Computed properties of AuPd4NiSn2 (Amm2)

This crystal was modelled from AuCu4NiSn2 (Amm2; itself made from Cu3Sn by substitution) by replacing Cu by Pd.

Method
We optimised the atoms and lattice with plane-wave PBEsol in VASP, keeping the symmetry. For comparison we relaxed it with the machine-learned potential SevenNet-0.

Computing times, on virtual CPUs of a shared AMD EPYC server
Method | k-points | One run
PBEsol (VASP) | 9×8×8 | 1.8 min on 6 CPUs
r2SCAN (VASP) | 9×8×8 | 3.9 min on 12 CPUs
SevenNet-0 | n/a | under 1 s on 1 CPU
One run is the wall time to compute the 8-atom cell from scratch, at fixed geometry with those k-points, plus any analysis of its bands, orbitals and charges, which differs between methods.

The properties listed below are for a state with no moment on Ni. The density of states is a broadened average over interpolated bands, and can be 20% or more from the value at the Fermi level itself.

Structure
data_AuPd4NiSn2
_symmetry_space_group_name_H-M 'Amm2'
_symmetry_Int_Tables_number 38
_cell_length_a 4.575
_cell_length_b 5.664
_cell_length_c 9.64
_cell_angle_alpha 90
_cell_angle_beta 90
_cell_angle_gamma 90
loop_
_atom_site_label
_atom_site_fract_x
_atom_site_fract_y
_atom_site_fract_z
Ni1 0.5 0 0.1597
Pd1 0.5 0.247 0.4123
Pd2 0 0.2479 0.0905
Sn1 0.5 0 0.6589
Sn2 0 0 0.3316
Au1 0 0 0.8443

Stability
At 0 K, SevenNet-0 finds no imaginary vibration in a supercell of 64 atoms.

Properties
Property | PBEsol | SevenNet-0
Formation energy (eV/atom) | −0.367 | −0.361
Volume per atom (Å³) | 15.61 | 16.49
Bulk modulus (GPa) | n/a | 140
Density of states at E_F (states/eV per atom) | 0.44 | n/a

It has no band gap in PBEsol, and the states at the Fermi level are mainly Pd d and Ni d.